Relaxed structures: Au6CuAl2

In Au6CuAl2, one Al atom in 6 was replaced by Ge or Pb. All runs used one cell of 27 atoms, in which the atoms and the lattice relaxed.

Au6CuAl2 (Fmmm), relaxed in r2SCAN:
{"group": "Fmmm", "cell": {"a": 4.17, "b": 11.172, "c": 12.494}, "sites": [["Al", "8i", 0, 0, 0.3433], ["Au", "8h", 0, 0.1582, 0.5], ["Au", "16m", 0, 0.1483, 0.1694], ["Cu", "4a", 0, 0, 0]]}

Au6CuAl2 (Fmmm), relaxed in PBEsol:
{"group": "Fmmm", "cell": {"a": 4.146, "b": 11.066, "c": 12.416}, "sites": [["Al", "8i", 0, 0, 0.3436], ["Au", "8h", 0, 0.1594, 0.5], ["Au", "16m", 0, 0.1499, 0.1693], ["Cu", "4a", 0, 0, 0]]}

Ge substituting for Al in Au6CuAl2 (Fmmm), 1 in 6, relaxed in r2SCAN:
{"group": "Fmm2", "cell": {"a": 11.234, "b": 12.503, "c": 12.532}, "sites": [["Al", "4a", 0, 0, 0.678], ["Al", "8c", 0, 0.1641, 0.1764], ["Al", "8c", 0, 0.1691, 0.4899], ["Au", "8d", 0.1448, 0, 0.5026], ["Au", "8d", 0.1521, 0, 0.165], ["Au", "8d", 0.1639, 0, 0.8291], ["Au", "16e", 0.1453, 0.1674, 0.6648], ["Au", "16e", 0.153, 0.1684, 0.0042], ["Au", "16e", 0.1569, 0.1677, 0.3334], ["Cu", "4a", 0, 0, 0.3305], ["Cu", "8c", 0, 0.1663, 0.8356], ["Ge", "4a", 0, 0, 0.9845]]}

Ge substituting for Al in Au6CuAl2 (Fmmm), 1 in 6, relaxed in PBEsol:
{"group": "Fmm2", "cell": {"a": 11.174, "b": 12.399, "c": 12.423}, "sites": [["Al", "4a", 0, 0, 0.6788], ["Al", "8c", 0, 0.1631, 0.1761], ["Al", "8c", 0, 0.1698, 0.4893], ["Au", "8d", 0.1453, 0, 0.5021], ["Au", "8d", 0.156, 0, 0.1652], ["Au", "8d", 0.1634, 0, 0.8311], ["Au", "16e", 0.1466, 0.1676, 0.6649], ["Au", "16e", 0.1551, 0.1679, 0.0035], ["Au", "16e", 0.1583, 0.1675, 0.3329], ["Cu", "4a", 0, 0, 0.3293], ["Cu", "8c", 0, 0.1667, 0.8357], ["Ge", "4a", 0, 0, 0.9872]]}

Ge substituting for Al in Au6CuAl2 (Fmmm), 1 in 6, relaxed in HISS:
{"group": "Fmm2", "cell": {"a": 11.091, "b": 12.572, "c": 12.582}, "sites": [["Al", "4a", 0, 0, 0.6768], ["Al", "8c", 0, 0.1649, 0.1759], ["Al", "8c", 0, 0.1686, 0.4908], ["Au", "8d", 0.1462, 0, 0.5026], ["Au", "8d", 0.1538, 0, 0.1644], ["Au", "8d", 0.1636, 0, 0.8303], ["Au", "16e", 0.1479, 0.1673, 0.6647], ["Au", "16e", 0.1543, 0.168, 0.0039], ["Au", "16e", 0.1577, 0.1675, 0.3333], ["Cu", "4a", 0, 0, 0.3304], ["Cu", "8c", 0, 0.1662, 0.8351], ["Ge", "4a", 0, 0, 0.9872]]}

Ge substituting for Al in Au6CuAl2 (Fmmm), 1 in 6, relaxed in HSE06:
{"group": "Fmm2", "cell": {"a": 11.144, "b": 12.576, "c": 12.599}, "sites": [["Al", "4a", 0, 0, 0.6779], ["Al", "8c", 0, 0.1643, 0.1762], ["Al", "8c", 0, 0.169, 0.49], ["Au", "8d", 0.1454, 0, 0.5028], ["Au", "8d", 0.1538, 0, 0.1646], ["Au", "8d", 0.1639, 0, 0.8301], ["Au", "16e", 0.1468, 0.1674, 0.6645], ["Au", "16e", 0.1542, 0.1682, 0.0041], ["Au", "16e", 0.1577, 0.1676, 0.3332], ["Cu", "4a", 0, 0, 0.3303], ["Cu", "8c", 0, 0.1662, 0.8354], ["Ge", "4a", 0, 0, 0.9868]]}

Pb substituting for Al in Au6CuAl2 (Fmmm), 1 in 6, relaxed in r2SCAN:
{"group": "Fmm2", "cell": {"a": 11.25, "b": 12.749, "c": 12.639}, "sites": [["Al", "4a", 0, 0, 0.9918], ["Al", "8c", 0, 0.1651, 0.1769], ["Al", "8c", 0, 0.167, 0.4861], ["Au", "8d", 0.1412, 0, 0.5029], ["Au", "8d", 0.1509, 0, 0.1628], ["Au", "8d", 0.1763, 0, 0.8537], ["Au", "16e", 0.1423, 0.1664, 0.0005], ["Au", "16e", 0.1554, 0.1751, 0.6576], ["Au", "16e", 0.1588, 0.167, 0.3311], ["Cu", "4a", 0, 0, 0.3295], ["Cu", "8c", 0, 0.1774, 0.8303], ["Pb", "4a", 0, 0, 0.6967]]}

Pb substituting for Al in Au6CuAl2 (Fmmm), 1 in 6, relaxed in PBEsol:
{"group": "Fmm2", "cell": {"a": 11.211, "b": 12.575, "c": 12.529}, "sites": [["Al", "4a", 0, 0, 0.9895], ["Al", "8c", 0, 0.1663, 0.1772], ["Al", "8c", 0, 0.1665, 0.4874], ["Au", "8d", 0.1482, 0, 0.501], ["Au", "8d", 0.1505, 0, 0.1636], ["Au", "8d", 0.1736, 0, 0.8476], ["Au", "16e", 0.1449, 0.1663, 0.0009], ["Au", "16e", 0.1579, 0.174, 0.6599], ["Au", "16e", 0.1587, 0.1676, 0.3326], ["Cu", "4a", 0, 0, 0.3316], ["Cu", "8c", 0, 0.1731, 0.8315], ["Pb", "4a", 0, 0, 0.6889]]}

Pb substituting for Al in Au6CuAl2 (Fmmm), 1 in 6, relaxed in HISS:
{"group": "Fmm2", "cell": {"a": 11.134, "b": 12.732, "c": 12.71}, "sites": [["Al", "4a", 0, 0, 0.9904], ["Al", "8c", 0, 0.166, 0.1755], ["Al", "8c", 0, 0.1679, 0.4883], ["Au", "8d", 0.1478, 0, 0.5012], ["Au", "8d", 0.1499, 0, 0.1633], ["Au", "8d", 0.1739, 0, 0.8474], ["Au", "16e", 0.1466, 0.1661, 0.0012], ["Au", "16e", 0.1571, 0.1679, 0.3322], ["Au", "16e", 0.1573, 0.1743, 0.6601], ["Cu", "4a", 0, 0, 0.3318], ["Cu", "8c", 0, 0.1703, 0.8323], ["Pb", "4a", 0, 0, 0.6878]]}

Pb substituting for Al in Au6CuAl2 (Fmmm), 1 in 6, relaxed in HSE06:
{"group": "Fmm2", "cell": {"a": 11.169, "b": 12.757, "c": 12.73}, "sites": [["Al", "4a", 0, 0, 0.9907], ["Al", "8c", 0, 0.1656, 0.1762], ["Al", "8c", 0, 0.1676, 0.4875], ["Au", "8d", 0.1463, 0, 0.5014], ["Au", "8d", 0.1505, 0, 0.1631], ["Au", "8d", 0.1742, 0, 0.849], ["Au", "16e", 0.1455, 0.1661, 0.0013], ["Au", "16e", 0.1567, 0.1747, 0.6593], ["Au", "16e", 0.1577, 0.1678, 0.332], ["Cu", "4a", 0, 0, 0.3311], ["Cu", "8c", 0, 0.1715, 0.832], ["Pb", "4a", 0, 0, 0.6895]]}
